Relaxed structures: Ta2Ni

In Ta2Ni, every Ni atom was replaced by Si, Co, Ag or Ir. Each began in the structure of Ta2Ni, and the atoms and the lattice relaxed within its symmetry.

Ta2Co (I4/mcm), relaxed in PBE (VASP):
{"group": "I4/mcm", "cell": {"a": 6.126, "c": 4.976}, "sites": [["Co", "4a", 0, 0, 0.25], ["Ta", "8h", 0.1611, 0.3389, 0]]}

Ta2Ag (I4/mcm), held on the lattice of Ta2Ni, relaxed in PBE (VASP):
{"group": "I4/mcm", "cell": {"a": 6.231, "c": 4.863}, "sites": [["Ag", "4a", 0, 0, 0.25], ["Ta", "8h", 0.1489, 0.3511, 0]]}
